Relaxed structures: MoCo2

Biaxial strain was applied to MoCo2 in the (001) plane. Positive strain is tensile. The atoms and the rest of the lattice relaxed, so that the only stress is the imposed one.

MoCo2 (Immm), spin-polarized, relaxed in r2SCAN:
{"group": "Immm", "cell": {"a": 2.595, "b": 3.66, "c": 7.764}, "sites": [["Co", "4i", 0, 0, 0.3271], ["Mo", "2a", 0, 0, 0]]}

MoCo2 (Immm), +1% biaxial strain in the (001) plane, spin-polarized, relaxed in r2SCAN:
{"group": "Immm", "cell": {"a": 2.622, "b": 3.695, "c": 7.715}, "sites": [["Co", "4i", 0, 0, 0.328], ["Mo", "2a", 0, 0, 0]]}

MoCo2 (Immm), +1% biaxial strain in the (001) plane, spin-polarized, relaxed in PBEsol:
{"group": "Immm", "cell": {"a": 2.592, "b": 3.609, "c": 7.614}, "sites": [["Co", "4i", 0, 0, 0.3278], ["Mo", "2a", 0, 0, 0]]}

MoCo2 (Immm), +2% biaxial strain in the (001) plane, spin-polarized, relaxed in r2SCAN:
{"group": "Immm", "cell": {"a": 2.648, "b": 3.731, "c": 7.668}, "sites": [["Co", "4i", 0, 0, 0.3288], ["Mo", "2a", 0, 0, 0]]}

MoCo2 (Immm), +2% biaxial strain in the (001) plane, spin-polarized, relaxed in PBEsol:
{"group": "Immm", "cell": {"a": 2.618, "b": 3.644, "c": 7.565}, "sites": [["Co", "4i", 0, 0, 0.3281], ["Mo", "2a", 0, 0, 0]]}

MoCo2 (Immm), +3% biaxial strain in the (001) plane, spin-polarized, relaxed in r2SCAN:
{"group": "Immm", "cell": {"a": 2.674, "b": 3.768, "c": 7.625}, "sites": [["Co", "4i", 0, 0, 0.3295], ["Mo", "2a", 0, 0, 0]]}

MoCo2 (Immm), +3% biaxial strain in the (001) plane, spin-polarized, relaxed in PBEsol:
{"group": "Immm", "cell": {"a": 2.643, "b": 3.68, "c": 7.519}, "sites": [["Co", "4i", 0, 0, 0.3282], ["Mo", "2a", 0, 0, 0]]}

MoCo2 (Immm), +3% biaxial strain in the (001) plane, other dimensions held, spin-polarized, relaxed in r2SCAN:
{"group": "Immm", "cell": {"a": 2.674, "b": 3.768, "c": 7.765}, "sites": [["Co", "4i", 0, 0, 0.329], ["Mo", "2a", 0, 0, 0]]}

MoCo2 (Immm), +3% biaxial strain in the (001) plane, other dimensions held, spin-polarized, relaxed in PBEsol:
{"group": "Immm", "cell": {"a": 2.643, "b": 3.68, "c": 7.667}, "sites": [["Co", "4i", 0, 0, 0.3279], ["Mo", "2a", 0, 0, 0]]}
